Trigonal BiSbI6 from first principles

The starting structure is that of BiI3 (R-3), with 1/2 of the Bi replaced by Sb in one ordered arrangement.

Structure relaxed by PBE+D3(BJ) in the program VASP. Also run on that structure: the hybrid HSE06@PBE (GPAW). Relaxed separately: the machine-learned potential PET-MAD-S 1.6+D3(BJ).

Computing times, on virtual CPUs of a shared server
Method | k-points | One run
PBE+D3(BJ) (VASP) | 5×5×5 | not given
r2SCAN+D3(BJ) (VASP) | 5×5×5 | not given
HSE06@PBE (GPAW) | 3×3×3 | 2.3 min on 4 CPUs
PET-MAD-S 1.6+D3(BJ) | n/a | under 1 s on 1 CPU
One run is the wall time to compute the 8-atom cell from scratch, at fixed geometry with those k-points, plus any analysis of its bands, orbitals and charges, which differs between methods.

Spin-orbit coupling is left out of the properties listed below, though the crystal holds Bi and I. The formation energy's elemental references include the I2 molecule. In PBE+D3(BJ), the conduction edge lies off the points of symmetry and was only roughly located, which at times puts the electron mass 10% or more off.

The crystal is trigonal (R3). Its primitive cell in POSCAR format:
BiSbI6
1.0
3.7289 2.1529 6.8522
-3.7289 2.1529 6.8522
0 -4.3058 6.8522
Sb I Bi
1 6 1
Direct
0.6669 0.6669 0.6669
0.4236 0.7591 0.0786
0.0786 0.4236 0.7591
0.2493 0.9086 0.5805
0.9086 0.5805 0.2493
0.5805 0.2493 0.9086
0.7591 0.0786 0.4236
0.3335 0.3335 0.3335

Bi has 6 I at 3.08 to 3.10 Å; Sb has 6 I at 3.03 to 3.05 Å.

Property | Method and value
Band gap (eV) | PBE+D3(BJ) gives 2.13, HSE06@PBE gives 2.73
Formation energy (eV/atom) | PBE+D3(BJ) gives −0.728, PET-MAD-S 1.6+D3(BJ) gives −0.727
Volume per atom (Å³) | PBE+D3(BJ) gives 41.26, PET-MAD-S 1.6+D3(BJ) gives 41.55
Bulk modulus (GPa) | PET-MAD-S 1.6+D3(BJ) gives 12
Harmonic-mean electron mass (m_e) | PBE+D3(BJ) gives 0.497

In PBE+D3(BJ) the gap is nearly direct; the valence edge is mainly I p; the conduction edge is mainly Bi p, I p and Sb p.

At 0 K, PET-MAD-S 1.6+D3(BJ) finds no imaginary vibration in a supercell of 64 atoms.